Computed properties of NbWAs2P2 (Cm)

This crystal was modelled from TaWAs2P2 (Cm; itself made from TaAs2 by substitution) by replacing Ta by Nb.

How was it computed?
The geometry is from PBEsol (GPAW, 500 eV cutoff) under symmetry constraints. Values from the machine-learned potential SevenNet-l3i5 follow a separate relaxation.

Computing times, on virtual CPUs of a shared server
Method | k-points | One run
PBEsol (GPAW) | 11×11×5 | 2.1 min on 4 CPUs
SevenNet-l3i5 | n/a | under 1 s on 1 CPU
One run is the wall time to compute the 6-atom cell from scratch, at fixed geometry with those k-points, plus any analysis of its bands, orbitals and charges, which differs between methods.

The density of states is a broadened average over interpolated bands, and can be 20% or more from the value at the Fermi level itself. The formation energy's elemental references include orthorhombic P.

Where are the atoms?
The crystal is monoclinic (Cm). Its primitive cell in POSCAR format:
NbWAs2P2
1.0
4.4631 -1.6243 -0.0002
4.4631 1.6243 -0.0002
-3.6916 0 6.6616
P As Nb W
2 2 1 1
Direct
0.8462 0.8462 0.4654
0.41 0.41 0.1071
0.13 0.13 0.5231
0.6055 0.6055 0.8985
0.8478 0.8478 0.8022
0.1605 0.1605 0.2037

What does the calculation predict?
Formation energy (eV/atom): PBEsol gives −0.480, SevenNet-l3i5 gives −0.432
Volume per atom (Å³): PBEsol gives 16.10, SevenNet-l3i5 gives 16.45
Bulk modulus (GPa): SevenNet-l3i5 gives 153
Density of states at E_F (states/eV per atom): PBEsol gives 0.42

It has no band gap in PBEsol, and the states at the Fermi level are mainly W d and Nb d.

What is known of its stability?
At 0 K, SevenNet-l3i5 finds a vibration that is very soft or unstable.